Relaxed structures: Zr2CoRuSi2

In Zr2CoRuSi2, every Ru atom was replaced by Ni, Pd or Pt. Each began in the structure of Zr2CoRuSi2, and the atoms and the lattice relaxed within its symmetry.

Zr2CoRuSi2 (C2/m), relaxed in PBEsol (our DFT code):
{"group": "C2/m", "cell": {"a": 9.724, "b": 3.511, "c": 5.317, "beta": 91.39}, "sites": [["Co", "2c", 0, 0, 0.5], ["Ru", "2a", 0, 0, 0], ["Si", "4i", 0.0907, 0.5, 0.7302], ["Zr", "4i", 0.1973, 0.5, 0.2454]]}

Zr2CoRuSi2 (C2/m), relaxed in vdW-DF3-opt1 (Quantum ESPRESSO):
{"group": "C2/m", "cell": {"a": 9.759, "b": 3.513, "c": 5.339, "beta": 91.4}, "sites": [["Co", "2c", 0, 0, 0.5], ["Ru", "2a", 0, 0, 0], ["Si", "4i", 0.0917, 0.5, 0.7298], ["Zr", "4i", 0.1966, 0.5, 0.2451]]}

Zr2CoRuSi2 (C2/m), relaxed in HSE06 (our DFT code):
{"group": "C2/m", "cell": {"a": 9.832, "b": 3.464, "c": 5.365, "beta": 91.29}, "sites": [["Co", "2c", 0, 0, 0.5], ["Ru", "2a", 0, 0, 0], ["Si", "4i", 0.0905, 0.5, 0.7309], ["Zr", "4i", 0.1956, 0.5, 0.2451]]}

Zr2CoRuSi2 (C2/m), relaxed in HISS (our DFT code):
{"group": "C2/m", "cell": {"a": 9.826, "b": 3.438, "c": 5.36, "beta": 91.33}, "sites": [["Co", "2c", 0, 0, 0.5], ["Ru", "2a", 0, 0, 0], ["Si", "4i", 0.09, 0.5, 0.7299], ["Zr", "4i", 0.1953, 0.5, 0.2449]]}

Zr2CoNiSi2 (C2/m), relaxed in PBEsol (our DFT code):
{"group": "C2/m", "cell": {"a": 9.551, "b": 3.595, "c": 5.053, "beta": 90.25}, "sites": [["Co", "2c", 0, 0, 0.5], ["Ni", "2a", 0, 0, 0], ["Si", "4i", 0.0808, 0.5, 0.745], ["Zr", "4i", 0.2072, 0.5, 0.2505]]}

Zr2CoNiSi2 (C2/m), relaxed in HSE06 (our DFT code):
{"group": "C2/m", "cell": {"a": 9.632, "b": 3.572, "c": 5.09, "beta": 90.17}, "sites": [["Co", "2c", 0, 0, 0.5], ["Ni", "2a", 0, 0, 0], ["Si", "4i", 0.0811, 0.5, 0.7435], ["Zr", "4i", 0.2051, 0.5, 0.2505]]}

Zr2CoPdSi2 (C2/m), relaxed in PBEsol (our DFT code):
{"group": "C2/m", "cell": {"a": 9.579, "b": 3.685, "c": 5.194, "beta": 91.61}, "sites": [["Co", "2c", 0, 0, 0.5], ["Pd", "2a", 0, 0, 0], ["Si", "4i", 0.0846, 0.5, 0.7225], ["Zr", "4i", 0.2081, 0.5, 0.2497]]}

Zr2CoPdSi2 (C2/m), relaxed in HSE06 (our DFT code):
{"group": "C2/m", "cell": {"a": 9.662, "b": 3.666, "c": 5.227, "beta": 91.39}, "sites": [["Co", "2c", 0, 0, 0.5], ["Pd", "2a", 0, 0, 0], ["Si", "4i", 0.0843, 0.5, 0.7207], ["Zr", "4i", 0.2072, 0.5, 0.2508]]}

Zr2CoPtSi2 (C2/m), relaxed in PBEsol (our DFT code):
{"group": "C2/m", "cell": {"a": 9.59, "b": 3.687, "c": 5.187, "beta": 91.15}, "sites": [["Co", "2c", 0, 0, 0.5], ["Pt", "2a", 0, 0, 0], ["Si", "4i", 0.0848, 0.5, 0.7227], ["Zr", "4i", 0.2084, 0.5, 0.2478]]}

Zr2CoPtSi2 (C2/m), relaxed in vdW-DF3-opt1 (Quantum ESPRESSO):
{"group": "C2/m", "cell": {"a": 9.618, "b": 3.693, "c": 5.208, "beta": 91.19}, "sites": [["Co", "2c", 0, 0, 0.5], ["Pt", "2a", 0, 0, 0], ["Si", "4i", 0.0857, 0.5, 0.722], ["Zr", "4i", 0.208, 0.5, 0.2477]]}

Zr2CoPtSi2 (C2/m), relaxed in HSE06 (our DFT code):
{"group": "C2/m", "cell": {"a": 9.67, "b": 3.667, "c": 5.214, "beta": 90.89}, "sites": [["Co", "2c", 0, 0, 0.5], ["Pt", "2a", 0, 0, 0], ["Si", "4i", 0.0842, 0.5, 0.7222], ["Zr", "4i", 0.2076, 0.5, 0.2493]]}

Zr2CoPtSi2 (C2/m), relaxed in HISS (our DFT code):
{"group": "C2/m", "cell": {"a": 9.663, "b": 3.644, "c": 5.209, "beta": 90.78}, "sites": [["Co", "2c", 0, 0, 0.5], ["Pt", "2a", 0, 0, 0], ["Si", "4i", 0.0839, 0.5, 0.7222], ["Zr", "4i", 0.2072, 0.5, 0.2497]]}
